Relaxed structures: HfZrTi2Se8

Sheets with different numbers of (100) layers were taken from layered HfZrTi2Se8, stacked as in the bulk. Indices refer to the conventional cell of the ordered crystal (P2/m). Each sheet stands free in vacuum, and its atoms and in-plane lattice relaxed.

A sheet of HfZrTi2Se8 (P2/m), 1 layer, relaxed in PBE+D3(BJ) (VASP):
12
Lattice="12.5385 0 0 0 3.6192 0 0 0 16.2138" pbc="T T F"
Se 2.167 0 6.55
Se 5.17 1.81 6.511
Se 11.41 1.81 6.5
Se 8.416 0 6.559
Zr 0 0 8.107
Hf 6.269 0 8.107
Ti 3.137 1.81 8.104
Ti 9.402 1.81 8.109
Se 4.123 0 9.655
Se 10.372 0 9.664
Se 1.129 1.81 9.714
Se 7.368 1.81 9.702

A sheet of HfZrTi2Se8 (P2/m), 2 layers, relaxed in PBE+D3(BJ) (VASP):
24
Lattice="12.5149 0 0 0 3.6122 0 0 0 22.1465" pbc="T T F"
Se 2.168 0 6.519
Se 8.408 0 6.524
Se 5.156 1.806 6.475
Se 11.386 1.806 6.466
Zr 0.005 0 8.069
Hf 6.264 0 8.061
Ti 3.13 1.806 8.091
Ti 9.383 1.806 8.092
Se 4.123 0 9.621
Se 10.357 0 9.631
Se 1.122 1.806 9.683
Se 7.352 1.806 9.664
Se 2.168 0 12.515
Se 8.403 0 12.526
Se 5.173 1.806 12.482
Se 11.404 1.806 12.464
Zr 0.006 0 14.078
Hf 6.262 0 14.085
Ti 3.142 1.806 14.054
Ti 9.396 1.806 14.055
Se 4.118 0 15.623
Se 10.358 0 15.627
Se 1.14 1.806 15.681
Se 7.37 1.806 15.671
